Relaxed structures: RuPdSi4

One point defect at a time was put into RuPdSi4: Si vacancy (10-fold site); Si vacancy (4-fold site); Ru vacancy. The perfect cell has 24 atoms. Its lattice was held, and the atoms relaxed.

RuPdSi4 (R-3m), relaxed in r2SCAN (VASP):
{"group": "R-3m", "cell": {"a": 4.015, "c": 19.805}, "sites": [["Pd", "3a", 0, 0, 0], ["Ru", "3b", 0, 0, 0.5], ["Si", "6c", 0, 0, 0.1275], ["Si", "6c", 0, 0, 0.3781]]}

A neutral Si vacancy (10-fold site) in RuPdSi4 (R-3m), 24-atom cell, relaxed in r2SCAN (VASP):
{"group": "R3m", "cell": {"a": 8.029, "c": 19.805}, "sites": [["Pd", "3a", 0, 0, 0.9909], ["Pd", "9b", 0.0106, 0.5053, 0.0017], ["Ru", "3a", 0, 0, 0.5115], ["Ru", "9b", 0.1683, 0.3366, 0.8289], ["Si", "3a", 0, 0, 0.1292], ["Si", "3a", 0, 0, 0.3857], ["Si", "3a", 0, 0, 0.6311], ["Si", "9b", 0.0051, 0.5025, 0.8734], ["Si", "9b", 0.0098, 0.5049, 0.1294], ["Si", "9b", 0.1681, 0.3362, 0.9526], ["Si", "9b", 0.169, 0.3379, 0.707]]}

A neutral Si vacancy (10-fold site) in RuPdSi4 (R-3m), 24-atom cell, relaxed in PBE (VASP):
{"group": "R3m", "cell": {"a": 8.084, "c": 19.96}, "sites": [["Pd", "3a", 0, 0, 0.0082], ["Pd", "9b", 0.171, 0.342, 0.3316], ["Ru", "3a", 0, 0, 0.4912], ["Ru", "9b", 0.0035, 0.5017, 0.5036], ["Si", "3a", 0, 0, 0.3709], ["Si", "3a", 0, 0, 0.6159], ["Si", "3a", 0, 0, 0.8708], ["Si", "9b", 0.0023, 0.5012, 0.3803], ["Si", "9b", 0.0045, 0.5023, 0.6255], ["Si", "9b", 0.1686, 0.3372, 0.46], ["Si", "9b", 0.1703, 0.3406, 0.204]]}

A neutral Si vacancy (4-fold site) in RuPdSi4 (R-3m), 24-atom cell, relaxed in r2SCAN (VASP):
{"group": "R3m", "cell": {"a": 8.029, "c": 19.805}, "sites": [["Pd", "3a", 0, 0, 0.522], ["Pd", "9b", 0.1714, 0.3429, 0.8257], ["Ru", "3a", 0, 0, 0.9798], ["Ru", "9b", 0.0343, 0.5171, 0.0056], ["Si", "3a", 0, 0, 0.3985], ["Si", "3a", 0, 0, 0.6445], ["Si", "3a", 0, 0, 0.8625], ["Si", "9b", 0.0099, 0.505, 0.1285], ["Si", "9b", 0.0134, 0.5067, 0.8802], ["Si", "9b", 0.1674, 0.3348, 0.9528], ["Si", "9b", 0.1704, 0.3407, 0.6976]]}

A neutral Si vacancy (4-fold site) in RuPdSi4 (R-3m), 24-atom cell, relaxed in PBE (VASP):
{"group": "R3m", "cell": {"a": 8.084, "c": 19.96}, "sites": [["Pd", "3a", 0, 0, 0.4794], ["Pd", "9b", 0.0106, 0.5053, 0.5073], ["Ru", "3a", 0, 0, 0.0198], ["Ru", "9b", 0.1815, 0.363, 0.3278], ["Si", "3a", 0, 0, 0.1371], ["Si", "3a", 0, 0, 0.3562], ["Si", "3a", 0, 0, 0.604], ["Si", "9b", 0.0024, 0.5012, 0.3799], ["Si", "9b", 0.008, 0.504, 0.6354], ["Si", "9b", 0.1713, 0.3425, 0.2052], ["Si", "9b", 0.173, 0.3459, 0.4528]]}

A neutral Ru vacancy in RuPdSi4 (R-3m), 24-atom cell, relaxed in r2SCAN (VASP):
23
Lattice="-4.0146 6.9535 0 -8.0292 0 0 4.0146 -2.3178 6.6016" pbc="T T T"
Pd -6.03 3.423 0.032
Pd -8.241 6.653 0.254
Pd -3.819 6.654 0.254
Si -8.082 2.163 0.792
Si -3.978 2.162 0.792
Si -6.03 5.806 1.052
Si -10.045 5.813 1.774
Si -2.016 3.439 2.069
Si -6.03 3.712 2.532
Si -3.946 0.129 2.637
Si -0.084 0.13 2.637
Ru -8.058 2.505 3.185
Ru -4.003 2.504 3.185
Ru -2.015 -0.985 3.563
Si -6.031 1.438 3.932
Si -2.015 1.392 4.144
Si 1.999 -1.036 4.314
Si -7.992 4.648 4.366
Si -4.068 4.647 4.365
Si -4.081 2.227 5.647
Si 0.049 2.228 5.647
Si -2.015 -1.242 5.914
Pd 1.999 0.68 6.202

A neutral Ru vacancy in RuPdSi4 (R-3m), 24-atom cell, relaxed in PBE (VASP):
23
Lattice="-4.0422 7.0012 0 -8.0843 0 0 4.0422 -2.3337 6.6535" pbc="T T T"
Pd -6.071 3.459 0.037
Pd -8.301 6.706 0.249
Pd -3.841 6.706 0.249
Si -8.134 2.179 0.8
Si -4.009 2.179 0.8
Si -6.071 5.853 1.049
Si -10.114 5.855 1.784
Si -2.03 3.472 2.106
Si -6.072 3.734 2.545
Si -3.981 0.122 2.667
Si -0.078 0.123 2.667
Ru -8.116 2.517 3.211
Ru -4.027 2.516 3.21
Ru -2.029 -1.003 3.586
Si -6.072 1.44 3.954
Si -2.029 1.396 4.18
Si 2.013 -1.046 4.367
Si -8.05 4.677 4.386
Si -4.093 4.677 4.385
Si -4.112 2.239 5.695
Si 0.053 2.24 5.695
Si -2.029 -1.234 5.955
Pd 2.013 0.687 6.255
